Relaxed structures: TaWS4

In TaWS4, one W atom in 4 was replaced by Al or Nb. All runs used one cell of 24 atoms, in which the atoms and the lattice relaxed.

Al substituting for W in TaWS4 (P-6m2), 1 in 4, relaxed in rev-vdW-DF2 (VASP):
{"group": "P-6m2", "cell": {"a": 6.558, "c": 12.199}, "sites": [["Al", "1b", 0, 0, 0.5], ["S", "2g", 0, 0, 0.1295], ["S", "2h", "1/3", "2/3", 0.3752], ["S", "6n", 0.0001, 0.5, 0.1298], ["S", "6n", 0.335, 0.1675, 0.3746], ["Ta", "1c", "1/3", "2/3", 0], ["Ta", "3j", 0.3337, 0.1669, 0], ["W", "3k", 0.5016, 0.0032, 0.5]]}

Nb substituting for W in TaWS4 (P-6m2), 1 in 4, relaxed in rev-vdW-DF2 (VASP):
{"group": "P-6m2", "cell": {"a": 6.538, "c": 12.224}, "sites": [["Nb", "1b", 0, 0, 0.5], ["S", "2g", 0, 0, 0.1296], ["S", "2h", "1/3", "2/3", 0.3751], ["S", "6n", 0.0001, 0.5001, 0.1297], ["S", "6n", 0.3389, 0.1695, 0.3733], ["Ta", "1c", "1/3", "2/3", 0], ["Ta", "3j", 0.3333, 0.1666, 0], ["W", "3k", 0.501, 0.002, 0.5]]}
